Relaxed structures: MgY4Ga3

In MgY4Ga3, every Mg atom was replaced by Al, Ag or In. Each began in the structure of MgY4Ga3, and the atoms and the lattice relaxed within its symmetry.

MgY4Ga3 (P4/mmm), relaxed in LDA (VASP):
{"group": "P4/mmm", "cell": {"a": 4.978, "c": 7.088}, "sites": [["Ga", "1b", 0, 0, 0.5], ["Ga", "1c", 0.5, 0.5, 0], ["Ga", "1d", 0.5, 0.5, 0.5], ["Mg", "1a", 0, 0, 0], ["Y", "4i", 0, 0.5, 0.257]]}

AlY4Ga3 (P4/mmm), relaxed in PBEsol (our DFT code):
{"group": "P4/mmm", "cell": {"a": 4.999, "c": 7.07}, "sites": [["Al", "1a", 0, 0, 0], ["Ga", "1b", 0, 0, 0.5], ["Ga", "1c", 0.5, 0.5, 0], ["Ga", "1d", 0.5, 0.5, 0.5], ["Y", "4i", 0, 0.5, 0.2522]]}

AgY4Ga3 (P4/mmm), relaxed in PBEsol (our DFT code):
{"group": "P4/mmm", "cell": {"a": 4.992, "c": 7.16}, "sites": [["Ag", "1a", 0, 0, 0], ["Ga", "1b", 0, 0, 0.5], ["Ga", "1c", 0.5, 0.5, 0], ["Ga", "1d", 0.5, 0.5, 0.5], ["Y", "4i", 0, 0.5, 0.2526]]}

InY4Ga3 (P4/mmm), relaxed in PBEsol (our DFT code):
{"group": "P4/mmm", "cell": {"a": 5.045, "c": 7.178}, "sites": [["Ga", "1b", 0, 0, 0.5], ["Ga", "1c", 0.5, 0.5, 0], ["Ga", "1d", 0.5, 0.5, 0.5], ["In", "1a", 0, 0, 0], ["Y", "4i", 0, 0.5, 0.2572]]}

InY4Ga3 (P4/mmm), relaxed in LDA (VASP):
{"group": "P4/mmm", "cell": {"a": 4.991, "c": 7.087}, "sites": [["Ga", "1b", 0, 0, 0.5], ["Ga", "1c", 0.5, 0.5, 0], ["Ga", "1d", 0.5, 0.5, 0.5], ["In", "1a", 0, 0, 0], ["Y", "4i", 0, 0.5, 0.2571]]}
